Crystal record: Ru3Ni2Al5 (P2/m)

The starting structure is that of RuAl (Pm-3m), with 2/5 of the Ru replaced by Ni in one ordered arrangement.

VASP relaxed the cell in PBEsol, with PBE PAW potentials (Al, Ni, Ru_pv), a 500 eV cutoff, Gaussian smearing of 0.1 eV. A copy was also relaxed with the machine-learned potential SevenNet-l3i5.

Computing times, on virtual CPUs of a shared Intel Xeon server
Method | k-points | One run
PBEsol (VASP) | 5×10×5 | 2.1 min on 2 CPUs
TPSS (VASP) | 5×10×5 | 6.6 min on 2 CPUs
SevenNet-l3i5 | n/a | under 1 s on 1 CPU
One run is the wall time to compute the 10-atom cell from scratch, at fixed geometry with those k-points, plus any analysis of its bands, orbitals and charges, which differs between methods.

The properties listed below are for a state with no moment on Ni. The density of states is a broadened average over interpolated bands, and can be 20% or more from the value at the Fermi level itself.

The crystal is monoclinic, P2/m (No. 10), with a = 6.462 Å, b = 3.019 Å, c = 6.486 Å, β = 90.4°. Its sites are Al 1a (0, 0, 0), 2m (0.404, 0, 0.200), 2m (0.200, 0, 0.601); Ni 2n (0.099, 1/2, 0.308); Ru 2n (0.713, 1/2, 0.093), 1h (1/2, 1/2, 1/2).

Formation energy (eV/atom): PBEsol gives −0.707, SevenNet-l3i5 gives −0.707
Bulk modulus (GPa): SevenNet-l3i5 gives 214
Density of states within 0.4 eV of E_F (states/eV per atom): PBEsol gives 0.32

At 0 K, PBEsol finds no imaginary vibration at the zone centre.